Orthorhombic MgCdZn2O4 from first principles

The starting structure is that of ZnO (P4_2/mnm), with 1/4 of the Zn replaced by Cd and 1/4 of the Zn replaced by Mg in one ordered arrangement.

How was it computed?
The geometry is from PBE (VASP, 520 eV cutoff) under symmetry constraints. Values from the machine-learned potential MACE-MPA-0 follow a separate relaxation.

Computing times, on virtual CPUs of a shared server
Method | k-points | One run
PBE (VASP) | 8×4×4 | 97 s on 1 CPU
mBJ (VASP) | 8×4×4 | 4.5 min on 1 CPU
MACE-MPA-0 | n/a | under 1 s on 1 CPU
One run is the wall time to compute the 8-atom cell from scratch, at fixed geometry with those k-points, plus any analysis of its bands, orbitals and charges, which differs between methods.

Where are the atoms?
The crystal is orthorhombic (Amm2). Its primitive cell in JSON:
{"lattice_angstrom": [[3.3545, 0.0, 0.0], [0.0, 3.9971, 4.1847], [0.0, -3.9971, 4.1847]], "species": ["O", "O", "O", "O", "Mg", "Zn", "Zn", "Cd"], "fractional": [[0.5, 0.7925, 0.1685], [0.5, 0.1685, 0.7925], [0.0, 0.6861, 0.6861], [0.0, 0.3416, 0.3416], [0.5, 0.8157, 0.8157], [0.0, 0.6865, 0.3279], [0.0, 0.3279, 0.6865], [0.5, 0.1811, 0.1811]]}

Mg has 4 O at 2.00 to 2.04 Å; Zn has 4 O at 1.99 to 2.07 Å; Cd has 4 O at 2.15 to 2.25 Å.

What does the calculation predict?
Property | Method and value
Formation energy (eV/atom) | PBE gives −1.593
Bulk modulus (GPa) | PBE gives 104, MACE-MPA-0 gives 96
Shear modulus (GPa) | PBE gives 29, MACE-MPA-0 gives 27

What is known of its stability?
At 0 K, PBE finds no imaginary vibration at the zone centre.